Relaxed structures: InGa2N2As

In InGa2N2As, a fraction x of the As atoms was replaced by Sb. Every composition used one cell of 12 atoms with 2 of these sites, and the atoms and the lattice relaxed.

InGa2N2As (started in Imm2), relaxed in BEEF-vdW (VASP):
{"group": "C2", "cell": {"a": 5.086, "b": 15.64, "c": 3.51, "beta": 133.63}, "sites": [["As", "2b", 0, 0.0963, 0.5], ["Ga", "2a", 0, 0.3276, 0], ["Ga", "2a", 0, 0.696, 0], ["In", "2a", 0, 0.9726, 0], ["N", "2b", 0, 0.3928, 0.5], ["N", "2b", 0, 0.7647, 0.5]]}

In2Ga4N4SbAs (C2), unstable to distortion according to a learned potential, relaxed in PBEsol (our DFT code):
{"group": "C2", "cell": {"a": 4.479, "b": 21.605, "c": 4.478, "beta": 92.5}, "sites": [["As", "2a", 0, 0.1235, 0], ["Ga", "4c", 0.2476, 0.0319, 0.7524], ["Ga", "4c", 0.2498, 0.4261, 0.7497], ["In", "4c", 0.2492, 0.3068, 0.2487], ["N", "2a", 0, 0.4804, 0], ["N", "2a", 0, 0.8761, 0], ["N", "2b", 0, 0.3759, 0.5], ["N", "2b", 0, 0.9804, 0.5], ["Sb", "2b", 0, 0.634, 0.5]]}

In2Ga4N4SbAs (C2), unstable to distortion according to a learned potential, relaxed in BEEF-vdW (VASP):
{"group": "C2", "cell": {"a": 4.591, "b": 22.312, "c": 4.59, "beta": 92.92}, "sites": [["As", "2a", 0, 0.1192, 0], ["Ga", "4c", 0.2472, 0.0302, 0.7527], ["Ga", "4c", 0.2498, 0.4269, 0.7497], ["In", "4c", 0.2493, 0.3102, 0.249], ["N", "2a", 0, 0.4799, 0], ["N", "2a", 0, 0.8783, 0], ["N", "2b", 0, 0.3782, 0.5], ["N", "2b", 0, 0.9799, 0.5], ["Sb", "2b", 0, 0.6298, 0.5]]}

In2Ga4N4SbAs (C2), unstable to distortion according to a learned potential, relaxed in HSE06 (our DFT code):
{"group": "C2", "cell": {"a": 4.496, "b": 22.64, "c": 4.496, "beta": 92.82}, "sites": [["As", "2a", 0, 0.1151, 0], ["Ga", "4c", 0.2467, 0.0282, 0.7533], ["Ga", "4c", 0.2497, 0.4276, 0.7497], ["In", "4c", 0.25, 0.3143, 0.2496], ["N", "2a", 0, 0.4796, 0], ["N", "2a", 0, 0.8801, 0], ["N", "2b", 0, 0.38, 0.5], ["N", "2b", 0, 0.9796, 0.5], ["Sb", "2b", 0, 0.6255, 0.5]]}

InGa2N2Sb (Imm2), relaxed in r2SCAN (our DFT code):
{"group": "Imm2", "cell": {"a": 3.147, "b": 3.276, "c": 22.372}, "sites": [["Ga", "2a", 0, 0, 0.277], ["Ga", "2a", 0, 0, 0.6762], ["In", "2a", 0, 0, 0.0622], ["N", "2b", 0, 0.5, 0.1295], ["N", "2b", 0, 0.5, 0.7288], ["Sb", "2b", 0, 0.5, 0.3764]]}

InGa2N2Sb (Imm2), relaxed in PBEsol (our DFT code):
{"group": "Imm2", "cell": {"a": 3.139, "b": 3.243, "c": 21.662}, "sites": [["Ga", "2a", 0, 0, 0.2795], ["Ga", "2a", 0, 0, 0.6748], ["In", "2a", 0, 0, 0.0566], ["N", "2b", 0, 0.5, 0.1262], ["N", "2b", 0, 0.5, 0.7293], ["Sb", "2b", 0, 0.5, 0.3835]]}

InGa2N2Sb (started in Imm2), relaxed in BEEF-vdW (VASP):
{"group": "C2", "cell": {"a": 4.626, "b": 22.364, "c": 3.201, "beta": 133.75}, "sites": [["Ga", "2a", 0, 0.2781, 0], ["Ga", "2a", 0, 0.6757, 0], ["In", "2a", 0, 0.0599, 0], ["N", "2b", 0, 0.2289, 0.5], ["N", "2b", 0, 0.6283, 0.5], ["Sb", "2b", 0, 0.8791, 0.5]]}

InGa2N2Sb (Imm2), relaxed in HSE06 (our DFT code):
{"group": "Imm2", "cell": {"a": 3.145, "b": 3.265, "c": 22.505}, "sites": [["Ga", "2a", 0, 0, 0.2765], ["Ga", "2a", 0, 0, 0.6762], ["In", "2a", 0, 0, 0.063], ["N", "2b", 0, 0.5, 0.1296], ["N", "2b", 0, 0.5, 0.7288], ["Sb", "2b", 0, 0.5, 0.3759]]}
